Orthorhombic TiAl3Cu12 from first principles

TiAl3Cu12 was modelled from TiCu3 (Pmmn) by replacing 75% of the Ti by Al in an ordered pattern.

Structure relaxed by r2SCAN in the program VASP. Relaxed separately: the machine-learned potential PET-MAD-S 1.6.

Computing times, on virtual CPUs of a shared Intel Xeon server
Method | k-points | One run
r2SCAN (VASP) | 6×6×6 | not given
r2SCAN (GPAW) | 6×6×6 | 8 min on 8 CPUs
PET-MAD-S 1.6 | n/a | under 1 s on 1 CPU
One run is the wall time to compute the 16-atom cell from scratch, at fixed geometry with those k-points, plus any analysis of its bands, orbitals and charges, which differs between methods.

The density of states is a broadened average over interpolated bands, and can be 20% or more from the value at the Fermi level itself.

The crystal is orthorhombic (Fmm2). Its primitive cell in POSCAR format:
TiAl3Cu12
1.0
-4.2163 0 -4.5271
4.2163 0 -4.5271
4.2163 -5.1095 0
Al Ti Cu
3 1 12
Direct
0.4237 0.4237 0.5
0.9237 0.9237 0.5
0.0812 0.0812 0
0.5768 0.5768 0
0.6744 0.1571 0
0.1571 0.6744 0
0.3302 0.8325 0.4977
0.8325 0.3302 0.5023
0.0507 0.2916 0.2508
0.5424 0.8 0.2508
0.4561 0.2053 0.2508
0.9566 0.6979 0.2587
0.2916 0.0507 0.7492
0.8 0.5424 0.7492
0.6979 0.9566 0.7413
0.2053 0.4561 0.7492

Method | Formation energy (eV/atom) | Volume per atom (Å³) | Bulk modulus (GPa) | Density of states within 0.4 eV of E_F (states/eV per atom)
r2SCAN | −0.167 | 12.19 | n/a | 0.29
PET-MAD-S 1.6 | −0.157 | 12.19 | 139 | n/a

It has no band gap in r2SCAN, and the states at the Fermi level are mainly Cu d, Ti d and Cu p. The force field EAM disagrees on the volume per atom, giving 13.34 Å³.

At 0 K, PET-MAD-S 1.6 finds no imaginary vibration at the zone centre. Its r2SCAN energy of mixing from TiCu3 and AlCu3 in the Pmmn structure is +9 meV/atom.